Computed properties of ScPdCu4 (F-43m)

ScPdCu4 was built from ScPdNi4 (F-43m) by replacing Ni by Cu.

How was it computed?
Structure relaxed by r2SCAN in our DFT code. Relaxed separately: the hybrid HSE06 (our DFT code), PBEsol (our DFT code) and the machine-learned potential PET-OMat-S.

Computing times, on virtual CPUs of a shared AMD EPYC server
Method | k-points | One run
r2SCAN (our DFT code) | 10×10×10 | 43 s on 1 CPU
r2SCAN (VASP) | 10×10×10 | not given
PBEsol (our DFT code) | 10×10×10 | 32 s on 1 CPU
SCAN+rVV10 (VASP) | 10×10×10 | not given
r2SCAN+rVV10 (our DFT code) | 10×10×10 | 38 s on 1 CPU
HSE06 (our DFT code) | 8×8×8 | 57 s on 6 CPUs
HSEsol (our DFT code) | 8×8×8 | 52 s on 6 CPUs
PET-OMat-S | n/a | under 1 s on 1 CPU
One run is the wall time to compute the 6-atom cell from scratch, at fixed geometry with those k-points, plus any analysis of its bands, orbitals and charges, which differs between methods.

HSE06 tends to make a metal's bands too wide and its moments too large, so a GGA is often nearer to measurement. The density of states is a broadened average over interpolated bands, and can be 20% or more from the value at the Fermi level itself.

Where are the atoms?
The crystal is cubic (F-43m). Its primitive cell in POSCAR format:
ScPdCu4
1.0
-2.4229 3.4266 2.4229
0 0 4.8459
2.4229 3.4266 2.4229
Sc Cu Pd
1 4 1
Direct
0 0 0
0.3755 0.8736 0.3755
0.3755 0.3755 0.8736
0.3755 0.3755 0.3755
0.8736 0.3755 0.3755
0.75 0.75 0.75

What does the calculation predict?
Property | Method and value
Formation energy (eV/atom) | r2SCAN gives −0.358, HSE06 gives −0.367, PBEsol gives −0.353, PET-OMat-S gives −0.337
Volume per atom (Å³) | r2SCAN gives 13.41, HSE06 gives 13.82, PBEsol gives 13.18, PET-OMat-S gives 13.78
Bulk modulus (GPa) | PBEsol gives 153, PET-OMat-S gives 127
Density of states within 0.4 eV of E_F (states/eV per atom) | r2SCAN gives 0.52, HSE06 gives 0.47, PBEsol gives 0.54
Shear modulus (GPa) | PBEsol gives 62, PET-OMat-S gives 43
Debye temperature from elasticity (K) | PBEsol gives 381, PET-OMat-S gives 319

It has no band gap in r2SCAN. It has none in HSE06 or HSEsol either.

What is known of its stability?
At 0 K, r2SCAN finds no imaginary vibration at the zone centre.